Relaxed structures: CsKPb2I6

In CsKPb2I6, every Cs atom was replaced by Rb or Tl. Each began in the structure of CsKPb2I6, and the atoms and the lattice relaxed within its symmetry.

TlKPb2I6 (P4/mmm), held on the lattice of CsKPb2I6, relaxed in PBEsol:
{"group": "P4/mmm", "cell": {"a": 6.252, "c": 12.504}, "sites": [["I", "1a", 0, 0, 0], ["I", "1b", 0, 0, 0.5], ["I", "4i", 0, 0.5, 0.2723], ["K", "1c", 0.5, 0.5, 0], ["Pb", "2g", 0, 0, 0.253], ["Tl", "1d", 0.5, 0.5, 0.5]]}
